Relaxed structures: CaYIr4

In CaYIr4, a fraction x of the Ir atoms was replaced by Rh. Every composition used one cell of 6 atoms with 4 of these sites, and the atoms and the lattice relaxed.

CaYIr4 (F-43m), relaxed in TM (VASP):
{"group": "F-43m", "cell": {"a": 7.506}, "sites": [["Ca", "4a", 0, 0, 0], ["Ir", "16e", 0.1251, 0.1251, 0.6251], ["Y", "4c", 0.25, 0.25, 0.25]]}

CaYIr3Rh (R3m), relaxed in PBEsol (our DFT code):
{"group": "R3m", "cell": {"a": 5.269, "c": 13.035}, "sites": [["Ca", "3a", 0, 0, 0.0002], ["Ir", "9b", 0.1667, 0.3334, 0.4585], ["Rh", "3a", 0, 0, 0.6253], ["Y", "3a", 0, 0, 0.249]]}

CaYIr3Rh (R3m), relaxed in r2SCAN+SOC (our DFT code):
{"group": "R3m", "cell": {"a": 5.292, "c": 13.175}, "sites": [["Ca", "3a", 0, 0, 0.0004], ["Ir", "9b", 0.1667, 0.3335, 0.4585], ["Rh", "3a", 0, 0, 0.6254], ["Y", "3a", 0, 0, 0.2487]]}

CaYIr3Rh (R3m), relaxed in HSE06 (our DFT code):
{"group": "R3m", "cell": {"a": 5.28, "c": 13.113}, "sites": [["Ca", "3a", 0, 0, 0.0005], ["Ir", "9b", 0.1667, 0.3335, 0.4586], ["Rh", "3a", 0, 0, 0.6254], ["Y", "3a", 0, 0, 0.2484]]}

CaYIr2Rh2 (Imm2), relaxed in PBEsol (our DFT code):
{"group": "Imm2", "cell": {"a": 5.223, "b": 5.299, "c": 7.514}, "sites": [["Ca", "2a", 0, 0, 0.9994], ["Ir", "4c", 0.2499, 0, 0.6247], ["Rh", "4d", 0, 0.2502, 0.3745], ["Y", "2b", 0, 0.5, 0.7522]]}

CaYIr2Rh2 (Imm2), relaxed in r2SCAN+SOC (our DFT code):
{"group": "Imm2", "cell": {"a": 5.226, "b": 5.352, "c": 7.59}, "sites": [["Ca", "2a", 0, 0, 0.9989], ["Ir", "4c", 0.2498, 0, 0.6248], ["Rh", "4d", 0, 0.2502, 0.3742], ["Y", "2b", 0, 0.5, 0.7529]]}

CaYIr2Rh2 (Imm2), relaxed in HSE06 (our DFT code):
{"group": "Imm2", "cell": {"a": 5.18, "b": 5.346, "c": 7.598}, "sites": [["Ca", "2a", 0, 0, 0.9985], ["Ir", "4c", 0.2491, 0, 0.6252], ["Rh", "4d", 0, 0.2494, 0.3734], ["Y", "2b", 0, 0.5, 0.7543]]}

CaYIr2Rh2 (Imm2), relaxed in LDA (SIESTA):
{"group": "Imm2", "cell": {"a": 5.202, "b": 5.253, "c": 7.438}, "sites": [["Ca", "2a", 0, 0, 0.9996], ["Ir", "4c", 0.2499, 0, 0.6247], ["Rh", "4d", 0, 0.2504, 0.3745], ["Y", "2b", 0, 0.5, 0.752]]}

CaYIrRh3 (R3m), relaxed in PBEsol (our DFT code):
{"group": "R3m", "cell": {"a": 5.281, "c": 12.859}, "sites": [["Ca", "3a", 0, 0, 0.9998], ["Ir", "3a", 0, 0, 0.6247], ["Rh", "9b", 0.1668, 0.3335, 0.4582], ["Y", "3a", 0, 0, 0.251]]}

CaYIrRh3 (R3m), relaxed in r2SCAN+SOC (our DFT code):
{"group": "R3m", "cell": {"a": 5.329, "c": 12.898}, "sites": [["Ca", "3a", 0, 0, 0.9997], ["Ir", "3a", 0, 0, 0.6247], ["Rh", "9b", 0.1668, 0.3337, 0.4581], ["Y", "3a", 0, 0, 0.2513]]}

CaYIrRh3 (R3m), relaxed in HSE06 (our DFT code):
{"group": "R3m", "cell": {"a": 5.31, "c": 12.87}, "sites": [["Ca", "3a", 0, 0, 0.9996], ["Ir", "3a", 0, 0, 0.6248], ["Rh", "9b", 0.1667, 0.3334, 0.4581], ["Y", "3a", 0, 0, 0.2513]]}

CaYRh4 (F-43m), relaxed in PBEsol (our DFT code):
{"group": "F-43m", "cell": {"a": 7.444}, "sites": [["Ca", "4a", 0, 0, 0], ["Rh", "16e", 0.125, 0.125, 0.375], ["Y", "4d", 0.25, 0.25, 0.75]]}

CaYRh4 (F-43m), relaxed in TM (VASP):
{"group": "F-43m", "cell": {"a": 7.49}, "sites": [["Ca", "4a", 0, 0, 0], ["Rh", "16e", 0.125, 0.125, 0.375], ["Y", "4d", 0.25, 0.25, 0.75]]}

CaYRh4 (F-43m), relaxed in r2SCAN+SOC (our DFT code):
{"group": "F-43m", "cell": {"a": 7.496}, "sites": [["Ca", "4a", 0, 0, 0], ["Rh", "16e", 0.1251, 0.1251, 0.3749], ["Y", "4d", 0.25, 0.25, 0.75]]}

CaYRh4 (F-43m), relaxed in HSE06 (our DFT code):
{"group": "F-43m", "cell": {"a": 7.476}, "sites": [["Ca", "4a", 0, 0, 0], ["Rh", "16e", 0.125, 0.125, 0.625], ["Y", "4c", 0.25, 0.25, 0.25]]}

CaYRh4 (F-43m), relaxed in LDA (SIESTA):
{"group": "F-43m", "cell": {"a": 7.389}, "sites": [["Ca", "4a", 0, 0, 0], ["Rh", "16e", 0.125, 0.125, 0.625], ["Y", "4c", 0.25, 0.25, 0.25]]}
